Relaxed structures: ZrS2

In a sheet of ZrS2, every Zr atom was replaced by Ti, Sn or Pt. Each began in the structure of ZrS2, and the atoms and the in-plane lattice relaxed within its symmetry.

A sheet of TiS2, held on the lattice of ZrS2, relaxed in r2SCAN (GPAW):
3
Lattice="3.6879 0 0 -1.8439 3.1938 0 0 0 15.923" pbc="T T F"
S 0 2.129 6.669
Ti 0 0 7.961
S 1.844 1.065 9.254
